Computed properties of Mg4NSbBr2 (I-4m2)

Mg4NSbBr2 was derived from Mg4NPCl2 (I-4m2; itself made from Mg2NF by substitution) by replacing P by Sb, then replacing Cl by Br.

How was it computed?
PBEsol: plane-wave DFT (VASP), gave the structure
SevenNet-0: machine-learned potential, relaxed for itself

Computing times, on virtual CPUs of a shared server
Method | k-points | One run
PBEsol (VASP) | 8×8×8 | 2.9 min on 1 CPU
SevenNet-0 | n/a | under 1 s on 1 CPU
One run is the wall time to compute the 8-atom cell from scratch, at fixed geometry with those k-points, plus any analysis of its bands, orbitals and charges, which differs between methods.

A machine-learned potential finds that this structure, once disturbed, distorts and gains at least 150 meV per atom. The formation energy's elemental references include the Br2 molecule.

Where are the atoms?
Tetragonal, I-4m2 (No. 119), with a = 5.281 Å, c = 11.949 Å
N 2d (1/2, 0, 1/4)
Mg 4e (0, 0, 0.2349), 4f (1/2, 0, 0.0819)
Sb 2a (0, 0, 0)
Br 2b (0, 0, 1/2), 2c (0, 1/2, 1/4)

What does the calculation predict?
Property | Method and value
Band gap (eV) | PBEsol gives 0.12
Formation energy (eV/atom) | PBEsol gives −0.737, SevenNet-0 gives −0.704
Volume per atom (Å³) | PBEsol gives 20.83, SevenNet-0 gives 22.21

What is known of its stability?
At 0 K, SevenNet-0 finds it unstable, with imaginary vibration at the zone centre (down to 318i cm⁻¹).